Relaxed structures from a DFT study of Au on Sn's site in SnO2 (P42/mnm)

They can include metastable forms, forms that only their symmetry keeps from distorting, and reference structures, such as a clean host or a free molecule. Many lattices were held, and may come from another functional.

A supercell with the defect (1 Au, 48 O and 23 Sn atoms, charge +1), relaxed in r2SCAN:
72
Lattice="9.5296 0 0 0 9.5296 0 0 0 9.6208" pbc="T T T"
Au 0 0 0
Sn 4.765 0 0
O 1.425 1.424 0
O 6.224 1.456 0
O 3.282 3.282 0
O 8.074 3.305 0
Sn 0 4.765 0
Sn 4.765 4.765 0
O 1.456 6.224 0
O 6.248 6.248 0
O 3.305 8.073 0
O 8.105 8.105 0
O 3.837 0.926 1.602
O 8.629 0.9 1.566
Sn 2.378 2.379 1.619
Sn 7.137 2.393 1.592
O 0.926 3.838 1.602
O 5.685 3.844 1.597
O 3.845 5.685 1.597
O 8.603 5.692 1.602
Sn 2.393 7.136 1.591
Sn 7.151 7.151 1.619
O 0.901 8.628 1.567
O 5.692 8.603 1.602
Sn 0 0 3.22
Sn 4.765 0 3.205
O 6.25 1.439 3.194
O 1.451 1.453 3.211
O 3.309 3.308 3.208
O 8.09 3.279 3.194
Sn 0 4.764 3.205
Sn 4.765 4.764 3.21
O 6.221 6.221 3.208
O 1.439 6.25 3.194
O 3.279 8.09 3.194
O 8.076 8.078 3.211
O 3.852 0.935 4.81
O 8.604 0.926 4.811
Sn 2.386 2.386 4.81
Sn 7.148 2.381 4.811
O 5.694 3.835 4.811
O 0.935 3.852 4.811
O 3.835 5.694 4.81
O 8.594 5.677 4.81
Sn 2.381 7.148 4.81
Sn 7.143 7.143 4.81
O 0.926 8.604 4.81
O 5.677 8.594 4.811
Sn 0 0 6.401
Sn 4.764 0 6.416
O 6.25 1.439 6.427
O 1.453 1.452 6.41
O 3.309 3.308 6.413
O 8.09 3.279 6.427
Sn 0 4.765 6.416
Sn 4.765 4.765 6.411
O 6.221 6.221 6.413
O 1.439 6.25 6.427
O 3.279 8.09 6.427
O 8.078 8.076 6.41
O 3.838 0.926 8.019
Sn 2.379 2.379 8.002
Sn 7.136 2.393 8.03
O 0.926 3.837 8.019
O 5.685 3.845 8.024
O 3.845 5.685 8.024
O 8.603 5.692 8.019
Sn 2.393 7.136 8.029
Sn 7.151 7.151 8.002
O 5.692 8.603 8.019
O 8.628 0.901 8.054
O 0.901 8.629 8.055

A supercell with the defect (1 Au, 128 O and 63 Sn atoms, charge +1), relaxed in r2SCAN:
192
Lattice="-9.5296 -9.5296 0 9.5296 -9.5296 0 0 -9.5296 12.8278" pbc="T T T"
O -1.452 -15.757 0
Sn 0.004 -14.292 0
O -3.309 -12.839 0
O 1.461 -12.841 0
O -6.228 -10.982 0
O -1.459 -10.988 0
O 3.311 -10.99 0
Sn -4.763 -9.526 0
Sn 0 -9.53 0
Sn 4.763 -9.533 0
O -8.107 -8.107 0
O -3.311 -8.069 0
O 1.459 -8.071 0
O 6.228 -8.077 0
O -6.25 -6.25 0
O -1.461 -6.218 0
O 3.309 -6.22 0
Sn -4.765 -4.765 0
Sn -0.003 -4.767 0
Sn 4.765 -4.765 0
O -3.279 -3.28 0
O 1.452 -3.302 0
O -1.423 -1.422 0
Au 0 0 0
O -0.9 -18.159 1.569
Sn -2.393 -16.666 1.592
Sn 2.379 -16.681 1.622
O -3.841 -15.218 1.603
O 0.924 -15.231 1.6
O -5.688 -13.37 1.603
O -0.927 -13.378 1.604
O 3.844 -13.373 1.597
Sn -7.136 -11.923 1.592
Sn -2.383 -11.912 1.602
Sn 2.382 -11.911 1.603
Sn 7.151 -11.908 1.622
O -3.848 -10.457 1.604
O 0.926 -10.456 1.601
O 5.701 -10.454 1.6
O -8.63 -10.43 1.569
O -5.701 -8.605 1.6
O -0.926 -8.603 1.601
O 3.848 -8.602 1.604
Sn -2.382 -7.148 1.603
Sn 2.383 -7.147 1.602
O -3.843 -5.686 1.597
O 0.927 -5.682 1.604
O -0.924 -3.828 1.6
Sn 0 -19.059 3.23
O -3.275 -17.624 3.192
O 1.452 -17.608 3.213
O -1.436 -15.783 3.193
O 3.306 -15.753 3.213
Sn -4.765 -14.294 3.208
Sn 0.004 -14.297 3.206
Sn 4.765 -14.294 3.21
O -8.094 -12.805 3.193
O -3.309 -12.839 3.202
O 1.462 -12.843 3.204
O 6.224 -12.836 3.212
O -6.254 -10.965 3.193
O -1.458 -10.987 3.203
O 3.313 -10.992 3.204
O 8.078 -10.981 3.213
Sn -4.767 -9.526 3.206
Sn 0 -9.53 3.202
Sn 4.767 -9.533 3.206
O -3.313 -8.068 3.204
O 1.458 -8.072 3.203
O -1.462 -6.216 3.204
O 3.309 -6.22 3.202
Sn -0.004 -4.763 3.206
O 0.924 -19.984 4.816
O -0.925 -18.134 4.816
O 3.837 -18.134 4.811
Sn -2.382 -16.678 4.811
Sn 2.384 -16.675 4.821
O -3.837 -15.223 4.804
O 0.925 -15.223 4.811
O 5.689 -15.219 4.812
O -5.693 -13.366 4.804
O -0.93 -13.378 4.805
O 3.841 -13.37 4.812
O 8.605 -13.366 4.811
Sn -7.148 -11.911 4.811
Sn -2.383 -11.913 4.804
Sn 2.384 -11.913 4.81
Sn 7.146 -11.913 4.821
O -3.849 -10.46 4.805
O 0.926 -10.456 4.804
O 5.693 -10.455 4.811
O -0.926 -8.603 4.804
O 3.849 -8.599 4.805
Sn -2.383 -7.146 4.81
Sn 2.383 -7.146 4.804
O 0.93 -5.681 4.805
O 1.456 -22.365 6.413
O -1.457 -20.516 6.421
O 3.305 -20.514 6.413
Sn 0 -19.059 6.426
O -3.306 -17.604 6.413
O 1.457 -17.602 6.421
O -6.221 -15.75 6.407
O -1.456 -15.753 6.413
O 3.309 -15.75 6.421
Sn -4.765 -14.294 6.411
Sn 0 -14.294 6.414
Sn 4.765 -14.294 6.417
O -3.309 -12.839 6.407
O 1.456 -12.836 6.415
O 6.221 -12.839 6.421
O -1.457 -10.987 6.407
O 3.306 -10.985 6.415
Sn -4.765 -9.53 6.414
Sn 0 -9.53 6.401
Sn 4.765 -9.53 6.414
O -3.305 -8.074 6.415
O 1.457 -8.073 6.407
O -1.456 -6.224 6.415
Sn 0 -4.765 6.414
O -0.93 -22.908 8.023
Sn -2.383 -21.442 8.024
Sn 2.383 -21.442 8.018
O -3.849 -19.99 8.023
O 0.926 -19.986 8.024
O -5.693 -18.134 8.017
O -0.926 -18.132 8.024
O 3.849 -18.128 8.023
Sn -7.146 -16.675 8.007
Sn -2.384 -16.676 8.018
Sn 2.383 -16.676 8.024
Sn 7.148 -16.678 8.017
O -8.605 -15.223 8.017
O -3.841 -15.219 8.016
O 0.93 -15.21 8.023
O 5.693 -15.223 8.024
O -5.689 -13.37 8.016
O -0.925 -13.366 8.017
O 3.837 -13.366 8.024
Sn -2.384 -11.913 8.007
Sn 2.382 -11.911 8.017
O -3.837 -10.455 8.017
O 0.925 -10.455 8.012
O -0.924 -8.605 8.012
Sn 0.004 -23.826 9.622
O -3.309 -22.369 9.625
O 1.462 -22.372 9.623
O -1.458 -20.517 9.625
O 3.313 -20.521 9.623
Sn -4.767 -19.055 9.622
Sn 0 -19.059 9.626
Sn 4.767 -19.063 9.622
O -8.078 -17.608 9.615
O -3.313 -17.597 9.623
O 1.458 -17.601 9.624
O 6.254 -17.624 9.635
O -6.224 -15.753 9.615
O 8.094 -15.783 9.635
O -1.462 -15.746 9.623
O 3.309 -15.75 9.625
Sn -4.765 -14.294 9.618
Sn -0.004 -14.292 9.622
Sn 4.765 -14.294 9.62
O -3.306 -12.836 9.615
O 1.436 -12.805 9.635
O -1.452 -10.981 9.615
O 3.275 -10.965 9.635
Sn 0 -9.53 9.598
O 0.924 -24.76 11.228
O -0.927 -22.907 11.224
O 3.843 -22.902 11.231
Sn -2.383 -21.442 11.226
Sn 2.382 -21.441 11.225
O -3.848 -19.987 11.224
O 0.926 -19.985 11.227
O 5.701 -19.983 11.228
O -5.701 -18.135 11.228
O -0.926 -18.133 11.227
O 3.848 -18.132 11.224
Sn -7.151 -16.681 11.206
Sn -2.382 -16.677 11.225
Sn 2.383 -16.676 11.226
Sn 7.136 -16.666 11.236
O -3.844 -15.216 11.231
O 0.927 -15.211 11.224
O 5.688 -15.218 11.225
O -0.924 -13.358 11.228
O 3.841 -13.37 11.225
Sn -2.379 -11.908 11.206
Sn 2.393 -11.923 11.236
O 8.63 -18.159 11.259
O 0.9 -10.43 11.259

A supercell with the defect (1 Au, 48 O and 23 Sn atoms, charge +1), relaxed in HSE06:
72
Lattice="9.5124 0 0 0 9.5124 0 0 0 9.5805" pbc="T T T"
Au 0 0 0
Sn 4.756 0 0
O 1.412 1.412 0
O 6.213 1.456 0
O 3.272 3.272 0
O 8.057 3.299 0
Sn 0 4.756 0
Sn 4.756 4.756 0
O 1.456 6.213 0
O 6.241 6.241 0
O 3.299 8.057 0
O 8.1 8.1 0
O 8.619 0.893 1.547
O 0.893 8.619 1.548
O 3.829 0.922 1.595
Sn 2.373 2.373 1.612
Sn 7.123 2.389 1.585
O 0.922 3.829 1.595
O 5.673 3.839 1.59
O 3.839 5.673 1.59
O 8.59 5.684 1.595
Sn 2.389 7.123 1.584
Sn 7.14 7.14 1.612
O 5.683 8.59 1.595
Sn 0 0 3.205
Sn 4.756 0 3.192
O 6.24 1.438 3.18
O 1.449 1.45 3.197
O 3.301 3.301 3.194
O 8.074 3.273 3.18
Sn 0 4.756 3.192
Sn 4.756 4.756 3.196
O 1.438 6.24 3.18
O 6.211 6.211 3.194
O 3.272 8.074 3.18
O 8.062 8.063 3.197
O 3.845 0.931 4.79
O 8.59 0.923 4.79
Sn 2.382 2.382 4.79
Sn 7.135 2.378 4.79
O 0.931 3.845 4.79
O 5.683 3.83 4.791
O 3.83 5.683 4.79
O 8.581 5.667 4.79
Sn 2.378 7.135 4.79
Sn 7.13 7.13 4.79
O 0.923 8.59 4.79
O 5.667 8.581 4.79
Sn 0 0 6.376
Sn 4.756 0 6.389
O 1.45 1.449 6.384
O 6.24 1.438 6.401
O 3.301 3.301 6.387
O 8.074 3.272 6.401
Sn 0 4.756 6.389
Sn 4.756 4.756 6.385
O 1.438 6.24 6.401
O 6.211 6.211 6.387
O 3.273 8.074 6.401
O 8.063 8.062 6.384
O 3.829 0.922 7.986
O 8.619 0.894 8.033
Sn 2.373 2.373 7.969
Sn 7.123 2.389 7.996
O 0.922 3.829 7.986
O 5.673 3.839 7.991
O 3.839 5.673 7.991
O 8.59 5.683 7.986
Sn 2.389 7.123 7.996
Sn 7.14 7.14 7.969
O 0.893 8.619 8.033
O 5.684 8.59 7.986

A supercell with the defect (1 Au, 48 O and 23 Sn atoms, charge +1), relaxed in PBEsol:
72
Lattice="9.5435 0 0 0 9.5435 0 0 0 9.6478" pbc="T T T"
Au 0 0 0
Sn 4.772 0 0
O 1.422 1.422 0
O 6.234 1.461 0
O 3.282 3.282 0
O 8.083 3.31 0
Sn 0 4.772 0
Sn 4.772 4.772 0
O 1.461 6.234 0
O 6.262 6.262 0
O 3.31 8.083 0
O 8.121 8.121 0
O 3.845 0.926 1.606
O 8.647 0.897 1.561
Sn 2.379 2.379 1.622
Sn 7.149 2.394 1.595
O 0.926 3.846 1.606
O 5.692 3.852 1.601
O 3.852 5.692 1.601
O 8.617 5.699 1.606
Sn 2.395 7.149 1.595
Sn 7.164 7.165 1.622
O 0.897 8.646 1.562
O 5.698 8.617 1.606
Sn 0 0 3.227
Sn 4.772 0 3.214
O 6.265 1.44 3.203
O 1.455 1.457 3.221
O 3.311 3.311 3.215
O 8.104 3.278 3.203
Sn 0 4.772 3.214
Sn 4.772 4.772 3.218
O 6.232 6.232 3.215
O 1.44 6.265 3.202
O 3.278 8.104 3.202
O 8.086 8.088 3.221
O 3.863 0.938 4.824
O 8.619 0.925 4.824
Sn 2.391 2.391 4.824
Sn 7.159 2.385 4.824
O 5.701 3.843 4.824
O 0.938 3.863 4.824
O 3.843 5.701 4.823
O 8.606 5.68 4.824
Sn 2.385 7.159 4.824
Sn 7.152 7.152 4.824
O 0.925 8.619 4.823
O 5.68 8.606 4.824
Sn 0 0 6.421
Sn 4.772 0 6.434
O 6.265 1.44 6.446
O 1.457 1.455 6.427
O 3.311 3.311 6.433
O 8.104 3.278 6.446
Sn 0 4.772 6.434
Sn 4.772 4.772 6.43
O 6.232 6.232 6.433
O 1.44 6.265 6.445
O 3.278 8.104 6.445
O 8.088 8.086 6.427
O 3.846 0.926 8.042
Sn 2.379 2.379 8.026
O 0.926 3.845 8.042
O 5.692 3.852 8.047
O 3.852 5.692 8.047
O 8.617 5.698 8.042
Sn 7.165 7.164 8.026
O 5.699 8.617 8.042
O 8.646 0.897 8.085
Sn 7.149 2.395 8.053
Sn 2.394 7.149 8.052
O 0.897 8.647 8.086
